Computed properties of Sr2TiCoO6 (P4/mmm)

The starting structure is that of SrCoO3 (Pm-3m), with 1/2 of the Co replaced by Ti in one ordered arrangement.

The geometry is from PBEsol (VASP, 520 eV cutoff) under symmetry constraints. Values from the machine-learned potential CHGNet 0.3.0 follow a separate relaxation.

Computing times, on virtual CPUs of a shared server
Method | k-points | One run
PBEsol (VASP) | 6×6×8 | 2.8 min on 4 CPUs
CHGNet 0.3.0 | n/a | under 1 s on 1 CPU
One run is the wall time to compute the 10-atom cell from scratch, at fixed geometry with those k-points, plus any analysis of its bands, orbitals and charges, which differs between methods.

PBEsol often misses the gap of magnetic compounds like this one. The density of states is a broadened average over interpolated bands, and can be 20% or more from the value at the Fermi level itself. Bulk Sr2TiCoO6 was computed with parallel spins. At its relaxed geometry under PBEsol, one antiparallel start ends about 160 meV per magnetic atom higher, and no other order was tried. A review of the runs doubts the spin moment per atom from PBEsol (VASP), as the k-mesh, or the interpolation on it, may be too coarse.

Tetragonal, P4/mmm (No. 123), with a = 5.374 Å, c = 3.857 Å
O 4k (0.245, 0.245, 1/2), 1c (1/2, 1/2, 0), 1a (0, 0, 0)
Ti 1d (1/2, 1/2, 1/2)
Co 1b (0, 0, 1/2)
Sr 2f (0, 1/2, 0)

At 0 K, CHGNet 0.3.0 finds it unstable against strain.

Formation energy (eV/atom): PBEsol gives −2.553
Spin moment per atom (μB): PBEsol gives 0.16
Volume per atom (Å³): PBEsol gives 11.14, CHGNet 0.3.0 gives 11.85
Density of states at E_F (states/eV per atom): PBEsol gives 0.43

It has no band gap in PBEsol, and the states at the Fermi level are mainly Co d and O p.